Relaxed structures: Ta3B2

In Ta3B2, every Ta atom was replaced by Zr or Hf. Each began in the structure of Ta3B2, and the atoms and the lattice relaxed within its symmetry.

Ta3B2 (P4/mbm), relaxed in rev-vdW-DF2 (VASP):
{"group": "P4/mbm", "cell": {"a": 6.186, "c": 3.289}, "sites": [["B", "4g", 0.1082, 0.3918, 0], ["Ta", "2a", 0, 0, 0], ["Ta", "4h", 0.1775, 0.6775, 0.5]]}

Ta3B2 (P4/mbm), relaxed in r2SCAN+SOC (our DFT code):
{"group": "P4/mbm", "cell": {"a": 6.18, "c": 3.287}, "sites": [["B", "4g", 0.1085, 0.3915, 0], ["Ta", "2a", 0, 0, 0], ["Ta", "4h", 0.1769, 0.6769, 0.5]]}

Ta3B2 (P4/mbm), relaxed in OFR2 (VASP):
{"group": "P4/mbm", "cell": {"a": 6.172, "c": 3.278}, "sites": [["B", "4g", 0.1091, 0.3909, 0], ["Ta", "2a", 0, 0, 0], ["Ta", "4h", 0.1771, 0.6771, 0.5]]}

Ta3B2 (P4/mbm), relaxed in HSE06 (our DFT code):
{"group": "P4/mbm", "cell": {"a": 6.174, "c": 3.293}, "sites": [["B", "4g", 0.1085, 0.3915, 0], ["Ta", "2a", 0, 0, 0], ["Ta", "4h", 0.1766, 0.6766, 0.5]]}

Zr3B2 (P4/mbm), relaxed in PBEsol (our DFT code):
{"group": "P4/mbm", "cell": {"a": 6.473, "c": 3.509}, "sites": [["B", "4g", 0.0965, 0.4035, 0], ["Zr", "2a", 0, 0, 0], ["Zr", "4h", 0.1784, 0.6784, 0.5]]}

Zr3B2 (P4/mbm), relaxed in rev-vdW-DF2 (VASP):
{"group": "P4/mbm", "cell": {"a": 6.502, "c": 3.538}, "sites": [["B", "4g", 0.0961, 0.4039, 0], ["Zr", "2a", 0, 0, 0], ["Zr", "4h", 0.1785, 0.6785, 0.5]]}

Zr3B2 (P4/mbm), relaxed in r2SCAN+SOC (our DFT code):
{"group": "P4/mbm", "cell": {"a": 6.526, "c": 3.565}, "sites": [["B", "4g", 0.0959, 0.4041, 0], ["Zr", "2a", 0, 0, 0], ["Zr", "4h", 0.1777, 0.6777, 0.5]]}

Zr3B2 (P4/mbm), relaxed in OFR2 (VASP):
{"group": "P4/mbm", "cell": {"a": 6.51, "c": 3.532}, "sites": [["B", "4g", 0.0972, 0.4028, 0], ["Zr", "2a", 0, 0, 0], ["Zr", "4h", 0.1785, 0.6785, 0.5]]}

Zr3B2 (P4/mbm), relaxed in HSE06 (our DFT code):
{"group": "P4/mbm", "cell": {"a": 6.509, "c": 3.556}, "sites": [["B", "4g", 0.0966, 0.4034, 0], ["Zr", "2a", 0, 0, 0], ["Zr", "4h", 0.1768, 0.6768, 0.5]]}

Hf3B2 (P4/mbm), relaxed in r2SCAN (our DFT code):
{"group": "P4/mbm", "cell": {"a": 6.452, "c": 3.492}, "sites": [["B", "4g", 0.0997, 0.4003, 0], ["Hf", "2a", 0, 0, 0], ["Hf", "4h", 0.1776, 0.6776, 0.5]]}

Hf3B2 (P4/mbm), relaxed in PBEsol (our DFT code):
{"group": "P4/mbm", "cell": {"a": 6.411, "c": 3.454}, "sites": [["B", "4g", 0.0997, 0.4003, 0], ["Hf", "2a", 0, 0, 0], ["Hf", "4h", 0.1783, 0.6783, 0.5]]}

Hf3B2 (P4/mbm), relaxed in r2SCAN+SOC (our DFT code):
{"group": "P4/mbm", "cell": {"a": 6.447, "c": 3.489}, "sites": [["B", "4g", 0.0999, 0.4001, 0], ["Hf", "2a", 0, 0, 0], ["Hf", "4h", 0.1774, 0.6774, 0.5]]}

Hf3B2 (P4/mbm), relaxed in OFR2 (VASP):
{"group": "P4/mbm", "cell": {"a": 6.431, "c": 3.466}, "sites": [["B", "4g", 0.1009, 0.3991, 0], ["Hf", "2a", 0, 0, 0], ["Hf", "4h", 0.178, 0.678, 0.5]]}

Hf3B2 (P4/mbm), relaxed in HSE06 (our DFT code):
{"group": "P4/mbm", "cell": {"a": 6.456, "c": 3.516}, "sites": [["B", "4g", 0.0996, 0.4004, 0], ["Hf", "2a", 0, 0, 0], ["Hf", "4h", 0.1766, 0.6766, 0.5]]}

Hf3B2 (P4/mbm), held on the lattice of Ta3B2, relaxed in r2SCAN (our DFT code):
{"group": "P4/mbm", "cell": {"a": 6.182, "c": 3.288}, "sites": [["B", "4g", 0.1008, 0.3992, 0], ["Hf", "2a", 0, 0, 0], ["Hf", "4h", 0.1796, 0.6796, 0.5]]}

Hf3B2 (P4/mbm), held on the lattice of Ta3B2, relaxed in PBEsol (our DFT code):
{"group": "P4/mbm", "cell": {"a": 6.155, "c": 3.269}, "sites": [["B", "4g", 0.1007, 0.3993, 0], ["Hf", "2a", 0, 0, 0], ["Hf", "4h", 0.1798, 0.6798, 0.5]]}

Hf3B2 (P4/mbm), held on the lattice of Ta3B2, relaxed in r2SCAN+SOC (our DFT code):
{"group": "P4/mbm", "cell": {"a": 6.18, "c": 3.287}, "sites": [["B", "4g", 0.1011, 0.3989, 0], ["Hf", "2a", 0, 0, 0], ["Hf", "4h", 0.1795, 0.6795, 0.5]]}

Hf3B2 (P4/mbm), held on the lattice of Ta3B2, relaxed in OFR2 (VASP):
{"group": "P4/mbm", "cell": {"a": 6.172, "c": 3.278}, "sites": [["B", "4g", 0.1015, 0.3985, 0], ["Hf", "2a", 0, 0, 0], ["Hf", "4h", 0.1798, 0.6798, 0.5]]}

Hf3B2 (P4/mbm), held on the lattice of Ta3B2, relaxed in HSE06 (our DFT code):
{"group": "P4/mbm", "cell": {"a": 6.174, "c": 3.292}, "sites": [["B", "4g", 0.1009, 0.3991, 0], ["Hf", "2a", 0, 0, 0], ["Hf", "4h", 0.179, 0.679, 0.5]]}
